Relaxed structures: GeO2

In GeO2, one Ge atom in 8 was replaced by Pd, Pt or Pb. All runs used one cell of 24 atoms, in which the atoms and the lattice relaxed.

Pd substituting for Ge in GeO2 (P41212), 1 in 8, spin-polarized, relaxed in HSE06:
{"group": "C2", "cell": {"a": 16.543, "b": 7.716, "c": 6.609, "beta": 113.22}, "sites": [["Ge", "2b", 0, 0.3006, 0.5], ["Ge", "4c", 0.1239, 0.4829, 0.9587], ["Ge", "4c", 0.1365, 0.0141, 0.4388], ["Ge", "4c", 0.2375, 0.698, 0.732], ["O", "4c", 0.0287, 0.436, 0.7288], ["O", "4c", 0.0712, 0.9839, 0.1607], ["O", "4c", 0.0935, 0.1777, 0.5481], ["O", "4c", 0.0947, 0.6404, 0.1103], ["O", "4c", 0.1473, 0.8334, 0.6068], ["O", "4c", 0.1629, 0.3021, 0.1241], ["O", "4c", 0.2126, 0.5583, 0.9048], ["O", "4c", 0.2418, 0.0743, 0.4639], ["Pd", "2a", 0, 0.7973, 0]]}

Pd substituting for Ge in GeO2 (P41212), 1 in 8, spin-polarized, relaxed in PBEsol:
{"group": "C2", "cell": {"a": 16.369, "b": 7.691, "c": 6.428, "beta": 112.56}, "sites": [["Ge", "2b", 0, 0.3032, 0.5], ["Ge", "4c", 0.1231, 0.4828, 0.969], ["Ge", "4c", 0.1372, 0.0137, 0.4461], ["Ge", "4c", 0.2371, 0.6946, 0.7324], ["O", "4c", 0.0251, 0.4412, 0.7345], ["O", "4c", 0.071, 0.9934, 0.1586], ["O", "4c", 0.0951, 0.644, 0.1279], ["O", "4c", 0.0968, 0.1812, 0.5663], ["O", "4c", 0.1442, 0.8297, 0.6159], ["O", "4c", 0.1601, 0.2973, 0.136], ["O", "4c", 0.2162, 0.553, 0.9196], ["O", "4c", 0.2458, 0.0666, 0.4752], ["Pd", "2a", 0, 0.8018, 0]]}

Pd substituting for Ge in GeO2 (P41212), 1 in 8, spin-polarized, relaxed in r2SCAN:
{"group": "C2", "cell": {"a": 16.306, "b": 7.687, "c": 6.421, "beta": 112.67}, "sites": [["Ge", "2b", 0, 0.3042, 0.5], ["Ge", "4c", 0.1234, 0.4821, 0.9687], ["Ge", "4c", 0.1375, 0.0144, 0.4504], ["Ge", "4c", 0.2372, 0.6932, 0.7316], ["O", "4c", 0.0254, 0.4403, 0.7347], ["O", "4c", 0.0707, 0.9936, 0.1646], ["O", "4c", 0.0963, 0.1811, 0.5671], ["O", "4c", 0.0964, 0.6452, 0.1245], ["O", "4c", 0.145, 0.8297, 0.6167], ["O", "4c", 0.1609, 0.298, 0.1352], ["O", "4c", 0.2154, 0.5505, 0.9142], ["O", "4c", 0.2453, 0.0683, 0.4762], ["Pd", "2a", 0, 0.8029, 0]]}

Pt substituting for Ge in GeO2 (P41212), 1 in 8, spin-polarized, relaxed in HSE06:
{"group": "C2", "cell": {"a": 16.608, "b": 7.79, "c": 6.512, "beta": 112.88}, "sites": [["Ge", "2b", 0, 0.2976, 0.5], ["Ge", "4c", 0.1241, 0.4839, 0.9637], ["Ge", "4c", 0.1367, 0.014, 0.4301], ["Ge", "4c", 0.2358, 0.7016, 0.7303], ["O", "4c", 0.0312, 0.4325, 0.7309], ["O", "4c", 0.0746, 0.98, 0.1473], ["O", "4c", 0.0916, 0.6338, 0.1191], ["O", "4c", 0.0917, 0.1758, 0.5355], ["O", "4c", 0.1463, 0.8351, 0.6001], ["O", "4c", 0.1651, 0.3048, 0.1284], ["O", "4c", 0.2112, 0.5688, 0.9118], ["O", "4c", 0.2422, 0.0737, 0.4621], ["Pt", "2a", 0, 0.7946, 0]]}

Pt substituting for Ge in GeO2 (P41212), 1 in 8, spin-polarized, relaxed in PBEsol:
{"group": "C2", "cell": {"a": 16.447, "b": 7.771, "c": 6.352, "beta": 112.34}, "sites": [["Ge", "2b", 0, 0.2997, 0.5], ["Ge", "4c", 0.1234, 0.4837, 0.9727], ["Ge", "4c", 0.1377, 0.0139, 0.4379], ["Ge", "4c", 0.2355, 0.6986, 0.7309], ["O", "4c", 0.0274, 0.4369, 0.7363], ["O", "4c", 0.0756, 0.9875, 0.1453], ["O", "4c", 0.0914, 0.6372, 0.134], ["O", "4c", 0.0953, 0.1791, 0.5541], ["O", "4c", 0.1435, 0.8321, 0.6094], ["O", "4c", 0.1622, 0.3003, 0.1395], ["O", "4c", 0.215, 0.5633, 0.9256], ["O", "4c", 0.2463, 0.0677, 0.474], ["Pt", "2a", 0, 0.7997, 0]]}

Pt substituting for Ge in GeO2 (P41212), 1 in 8, spin-polarized, relaxed in r2SCAN:
{"group": "C2", "cell": {"a": 16.401, "b": 7.778, "c": 6.331, "beta": 112.4}, "sites": [["Ge", "2b", 0, 0.3003, 0.5], ["Ge", "4c", 0.1238, 0.4832, 0.9735], ["Ge", "4c", 0.1379, 0.0144, 0.4401], ["Ge", "4c", 0.2353, 0.6978, 0.7298], ["O", "4c", 0.0282, 0.4355, 0.7369], ["O", "4c", 0.0756, 0.9873, 0.1485], ["O", "4c", 0.0923, 0.6376, 0.1323], ["O", "4c", 0.0945, 0.1786, 0.5525], ["O", "4c", 0.1442, 0.8325, 0.609], ["O", "4c", 0.1634, 0.3013, 0.1393], ["O", "4c", 0.214, 0.5626, 0.9214], ["O", "4c", 0.2457, 0.0692, 0.4744], ["Pt", "2a", 0, 0.7997, 0]]}

Pb substituting for Ge in GeO2 (P41212), 1 in 8, relaxed in HSE06:
{"group": "C2", "cell": {"a": 16.508, "b": 7.265, "c": 7.3, "beta": 116.19}, "sites": [["Ge", "2b", 0, 0.6786, 0.5], ["Ge", "4c", 0.1287, 0.5166, 0.3287], ["Ge", "4c", 0.1299, 0.9851, 0.7976], ["Ge", "4c", 0.2491, 0.8174, 0.2463], ["O", "4c", 0.0242, 0.5382, 0.3351], ["O", "4c", 0.0315, 0.027, 0.8204], ["O", "4c", 0.1004, 0.7999, 0.6279], ["O", "4c", 0.1178, 0.3287, 0.1708], ["O", "4c", 0.1497, 0.7116, 0.2175], ["O", "4c", 0.1589, 0.1703, 0.6861], ["O", "4c", 0.2208, 0.4843, 0.5641], ["O", "4c", 0.2263, 0.933, 0.0199], ["Pb", "2a", 0, 0.1972, 0]]}

Pb substituting for Ge in GeO2 (P41212), 1 in 8, relaxed in PBEsol:
{"group": "C2", "cell": {"a": 16.433, "b": 7.079, "c": 7.115, "beta": 115.63}, "sites": [["Ge", "2b", 0, 0.6701, 0.5], ["Ge", "4c", 0.1295, 0.516, 0.3213], ["Ge", "4c", 0.1298, 0.9859, 0.7895], ["Ge", "4c", 0.2489, 0.8257, 0.2454], ["O", "4c", 0.0225, 0.5241, 0.3255], ["O", "4c", 0.0277, 0.0141, 0.8066], ["O", "4c", 0.1037, 0.7894, 0.6207], ["O", "4c", 0.1231, 0.3194, 0.164], ["O", "4c", 0.1455, 0.7187, 0.1983], ["O", "4c", 0.155, 0.1807, 0.6698], ["O", "4c", 0.226, 0.4965, 0.5585], ["O", "4c", 0.2303, 0.9479, 0.0154], ["Pb", "2a", 0, 0.193, 0]]}

Pb substituting for Ge in GeO2 (P41212), 1 in 8, relaxed in r2SCAN:
{"group": "C2", "cell": {"a": 16.272, "b": 7.075, "c": 7.132, "beta": 115.93}, "sites": [["Ge", "2b", 0, 0.3324, 0.5], ["Ge", "4c", 0.1292, 0.4841, 0.9394], ["Ge", "4c", 0.1298, 0.0141, 0.4721], ["Ge", "4c", 0.2486, 0.1725, 0.2513], ["O", "4c", 0.0225, 0.4762, 0.7187], ["O", "4c", 0.0272, 0.9843, 0.2509], ["O", "4c", 0.1037, 0.2107, 0.5855], ["O", "4c", 0.1229, 0.6788, 0.0836], ["O", "4c", 0.1451, 0.2811, 0.0913], ["O", "4c", 0.156, 0.8202, 0.6409], ["O", "4c", 0.2256, 0.5049, 0.8941], ["O", "4c", 0.2295, 0.0512, 0.4417], ["Pb", "2a", 0, 0.8113, 0]]}
